Relaxed structures: BaPbZr2O6

In BaPbZr2O6, every Zr atom was replaced by Ti or Sn. Each began in the structure of BaPbZr2O6, and the atoms and the lattice relaxed within its symmetry.

BaPbZr2O6 (P4/mmm), unstable to distortion according to a learned potential, relaxed in r2SCAN (VASP):
{"group": "P4/mmm", "cell": {"a": 4.185, "c": 8.364}, "sites": [["Ba", "1d", 0.5, 0.5, 0.5], ["O", "1a", 0, 0, 0], ["O", "1b", 0, 0, 0.5], ["O", "4i", 0, 0.5, 0.2484], ["Pb", "1c", 0.5, 0.5, 0], ["Zr", "2g", 0, 0, 0.2475]]}

BaPbSn2O6 (P4/mmm), unstable to distortion according to a learned potential, relaxed in r2SCAN (VASP):
{"group": "P4/mmm", "cell": {"a": 4.109, "c": 8.211}, "sites": [["Ba", "1d", 0.5, 0.5, 0.5], ["O", "1a", 0, 0, 0], ["O", "1b", 0, 0, 0.5], ["O", "4i", 0, 0.5, 0.2473], ["Pb", "1c", 0.5, 0.5, 0], ["Sn", "2g", 0, 0, 0.2476]]}

BaPbTi2O6 (P4/mmm), held on the lattice of BaPbZr2O6, relaxed in r2SCAN (VASP):
{"group": "P4/mmm", "cell": {"a": 4.185, "c": 8.364}, "sites": [["Ba", "1d", 0.5, 0.5, 0.5], ["O", "1a", 0, 0, 0], ["O", "1b", 0, 0, 0.5], ["O", "4i", 0, 0.5, 0.2443], ["Pb", "1c", 0.5, 0.5, 0], ["Ti", "2g", 0, 0, 0.2438]]}

BaPbTi2O6 (P4/mmm), held on the lattice of BaPbZr2O6, relaxed in PBE (Quantum ESPRESSO):
{"group": "P4/mmm", "cell": {"a": 4.209, "c": 8.413}, "sites": [["Ba", "1d", 0.5, 0.5, 0.5], ["O", "1a", 0, 0, 0], ["O", "1b", 0, 0, 0.5], ["O", "4i", 0, 0.5, 0.2442], ["Pb", "1c", 0.5, 0.5, 0], ["Ti", "2g", 0, 0, 0.2433]]}
